Tetragonal BaCa2ScO4F from first principles

This crystal was built from BaSr2GaO4F (I4/mcm) by replacing Sr by Ca, then replacing Ga by Sc.

Method
VASP relaxed the cell in HSE06, with PBE PAW potentials (O, F, Ca_sv, Sc_sv, Ba_sv_GW), a 520 eV cutoff, Gaussian smearing of 0.02 eV, 25% exact exchange screened at 0.2 1/Å, and energies, forces and stresses corrected to twice the k-points along each axis by r2SCAN's change. A copy was also relaxed with r2SCAN (VASP), the machine-learned potential SevenNet-0 and PBEsol (VASP).

Computing times, on virtual CPUs of a shared AMD EPYC server
Method | k-points | One run
HSE06 (VASP) | 2×2×2 | 6.9 min on 16 CPUs
PBEsol (VASP) | 4×4×4 | 2.6 min on 4 CPUs
r2SCAN (VASP) | 4×4×4 | 4.3 min on 6 CPUs
SevenNet-0 | n/a | under 1 s on 1 CPU
One run is the wall time to compute the 18-atom cell from scratch, at fixed geometry with those k-points, plus any analysis of its bands, orbitals and charges, which differs between methods. Semilocal runs correct the energies, forces and stresses of HSE06 (VASP) for a coarse k-mesh, and a single run's time leaves them out.

The HSE06 k-mesh is coarse, which can put its gap about 0.1 eV off.

Structure
data_BaCa2ScO4F
_symmetry_space_group_name_H-M 'I4/mcm'
_symmetry_Int_Tables_number 140
_cell_length_a 6.741
_cell_length_b 6.741
_cell_length_c 11.543
_cell_angle_alpha 90
_cell_angle_beta 90
_cell_angle_gamma 90
loop_
_atom_site_label
_atom_site_fract_x
_atom_site_fract_y
_atom_site_fract_z
O1 0.1523 0.3477 0.135
F1 0 0 0
Sc1 0 0.5 0.25
Ca1 0.3296 0.1704 0
Ba1 0 0 0.25

Properties
Property | HSE06 | r2SCAN | SevenNet-0 | PBEsol
Band gap (eV) | 5.70 | 4.61 | n/a | 4.04
Formation energy (eV/atom) | −3.259 | −3.443 | −3.158 | −3.237
Volume per atom (Å³) | 14.57 | 14.52 | 15.02 | 14.21
Bulk modulus (GPa) | n/a | n/a | 82 | n/a
Harmonic-mean electron mass (m_e) | n/a | 0.876 | n/a | 0.864

In HSE06 the gap is direct; the valence edge is mainly O p.

Stability
At 0 K, SevenNet-0 finds no imaginary vibration at the zone centre.